Relaxed structures: Fe11Si5

In Fe11Si5, one Fe atom in 22 (next to 3 Fe and 5 Si) was replaced by Mo or Pt. All runs used one cell of 32 atoms, in which the atoms and the lattice relaxed.

Mo substituting for Fe (next to 3 Fe and 5 Si) in Fe11Si5 (Pm-3m), 1 in 22, spin-polarized, relaxed in r2SCAN (our DFT code) (doubtful):
{"group": "R3m", "cell": {"a": 7.992, "c": 19.413}, "sites": [["Fe", "3a", 0, 0, 0.3772], ["Fe", "3a", 0, 0, 0.6222], ["Fe", "3a", 0, 0, 0.8767], ["Fe", "9b", 0.0025, 0.5013, 0.1269], ["Fe", "9b", 0.0029, 0.5014, 0.626], ["Fe", "9b", 0.0035, 0.5017, 0.5006], ["Fe", "9b", 0.1686, 0.3371, 0.708], ["Fe", "9b", 0.1692, 0.3385, 0.3324], ["Fe", "9b", 0.1695, 0.339, 0.2077], ["Mo", "3a", 0, 0, 0.1215], ["Si", "3a", 0, 0, 0.2551], ["Si", "3a", 0, 0, 0.5001], ["Si", "3a", 0, 0, 0.7511], ["Si", "3a", 0, 0, 0.9941], ["Si", "9b", 0.1679, 0.3358, 0.5836], ["Si", "9b", 0.1747, 0.3494, 0.0822]]}

Mo substituting for Fe (next to 3 Fe and 5 Si) in Fe11Si5 (Pm-3m), 1 in 22, spin-polarized, relaxed in PBEsol (our DFT code):
{"group": "R3m", "cell": {"a": 7.834, "c": 19.182}, "sites": [["Fe", "3a", 0, 0, 0.3764], ["Fe", "3a", 0, 0, 0.6242], ["Fe", "3a", 0, 0, 0.8769], ["Fe", "9b", 0.0019, 0.5009, 0.6252], ["Fe", "9b", 0.0027, 0.5013, 0.1255], ["Fe", "9b", 0.0059, 0.5029, 0.5005], ["Fe", "9b", 0.1684, 0.3367, 0.3329], ["Fe", "9b", 0.1685, 0.3369, 0.7075], ["Fe", "9b", 0.1691, 0.3381, 0.2082], ["Mo", "3a", 0, 0, 0.1256], ["Si", "3a", 0, 0, 0.2552], ["Si", "3a", 0, 0, 0.5007], ["Si", "3a", 0, 0, 0.75], ["Si", "3a", 0, 0, 0.9965], ["Si", "9b", 0.0005, 0.5003, 0.2499], ["Si", "9b", 0.1734, 0.3467, 0.0817]]}

Mo substituting for Fe (next to 3 Fe and 5 Si) in Fe11Si5 (Pm-3m), 1 in 22, spin-polarized, relaxed in HSE06 (our DFT code) (doubtful):
{"group": "R3m", "cell": {"a": 8.225, "c": 19.682}, "sites": [["Fe", "3a", 0, 0, 0.3784], ["Fe", "3a", 0, 0, 0.6282], ["Fe", "3a", 0, 0, 0.8752], ["Fe", "9b", 0.0014, 0.5007, 0.6275], ["Fe", "9b", 0.0065, 0.5033, 0.0017], ["Fe", "9b", 0.0068, 0.5034, 0.5008], ["Fe", "9b", 0.0068, 0.5034, 0.1273], ["Fe", "9b", 0.1681, 0.3361, 0.7046], ["Fe", "9b", 0.1691, 0.3382, 0.2085], ["Mo", "3a", 0, 0, 0.1125], ["Si", "3a", 0, 0, 0.246], ["Si", "3a", 0, 0, 0.5064], ["Si", "3a", 0, 0, 0.7535], ["Si", "3a", 0, 0, 0.9888], ["Si", "9b", 0.1668, 0.3337, 0.5822], ["Si", "9b", 0.1749, 0.3498, 0.0845]]}

Pt substituting for Fe (next to 3 Fe and 5 Si) in Fe11Si5 (Pm-3m), 1 in 22, spin-polarized, relaxed in r2SCAN (VASP):
{"group": "R3m", "cell": {"a": 7.978, "c": 19.465}, "sites": [["Fe", "3a", 0, 0, 0.3765], ["Fe", "3a", 0, 0, 0.6218], ["Fe", "3a", 0, 0, 0.8757], ["Fe", "9b", 0.0052, 0.5026, 0.6266], ["Fe", "9b", 0.0055, 0.5028, 0.1258], ["Fe", "9b", 0.0127, 0.5064, 0.5023], ["Fe", "9b", 0.1678, 0.3356, 0.3332], ["Fe", "9b", 0.1691, 0.3383, 0.7077], ["Fe", "9b", 0.1701, 0.3403, 0.207], ["Pt", "3a", 0, 0, 0.1245], ["Si", "3a", 0, 0, 0.2556], ["Si", "3a", 0, 0, 0.4981], ["Si", "3a", 0, 0, 0.7488], ["Si", "3a", 0, 0, 0.9951], ["Si", "9b", 0.0004, 0.5002, 0.2505], ["Si", "9b", 0.1732, 0.3464, 0.0815]]}

Pt substituting for Fe (next to 3 Fe and 5 Si) in Fe11Si5 (Pm-3m), 1 in 22, spin-polarized, relaxed in PBEsol (our DFT code):
{"group": "R3m", "cell": {"a": 7.837, "c": 19.214}, "sites": [["Fe", "3a", 0, 0, 0.1242], ["Fe", "3a", 0, 0, 0.3762], ["Fe", "3a", 0, 0, 0.6242], ["Fe", "9b", 0.0016, 0.5008, 0.0002], ["Fe", "9b", 0.0025, 0.5013, 0.1257], ["Fe", "9b", 0.0047, 0.5023, 0.6252], ["Fe", "9b", 0.1684, 0.3367, 0.7078], ["Fe", "9b", 0.1688, 0.3375, 0.2082], ["Fe", "9b", 0.1736, 0.3472, 0.8315], ["Pt", "3a", 0, 0, 0.8752], ["Si", "3a", 0, 0, 0.0047], ["Si", "3a", 0, 0, 0.2514], ["Si", "3a", 0, 0, 0.4994], ["Si", "3a", 0, 0, 0.7451], ["Si", "9b", 0.0122, 0.5061, 0.2516], ["Si", "9b", 0.1681, 0.3363, 0.083]]}

Pt substituting for Fe (next to 3 Fe and 5 Si) in Fe11Si5 (Pm-3m), 1 in 22, spin-polarized, relaxed in HSE06 (our DFT code) (doubtful):
{"group": "R3m", "cell": {"a": 8.148, "c": 20.141}, "sites": [["Fe", "3a", 0, 0, 0.1223], ["Fe", "3a", 0, 0, 0.3816], ["Fe", "3a", 0, 0, 0.6246], ["Fe", "9b", 0.0025, 0.5013, 0.6267], ["Fe", "9b", 0.0118, 0.5059, 0.1243], ["Fe", "9b", 0.1678, 0.3356, 0.2099], ["Fe", "9b", 0.1701, 0.3402, 0.3338], ["Fe", "9b", 0.1728, 0.3456, 0.7056], ["Fe", "9b", 0.1732, 0.3465, 0.8303], ["Pt", "3a", 0, 0, 0.8724], ["Si", "3a", 0, 0, 0.2525], ["Si", "3a", 0, 0, 0.5063], ["Si", "3a", 0, 0, 0.747], ["Si", "3a", 0, 0, 0.9925], ["Si", "9b", 0.0081, 0.504, 0.756], ["Si", "9b", 0.0098, 0.5049, 0.2469]]}
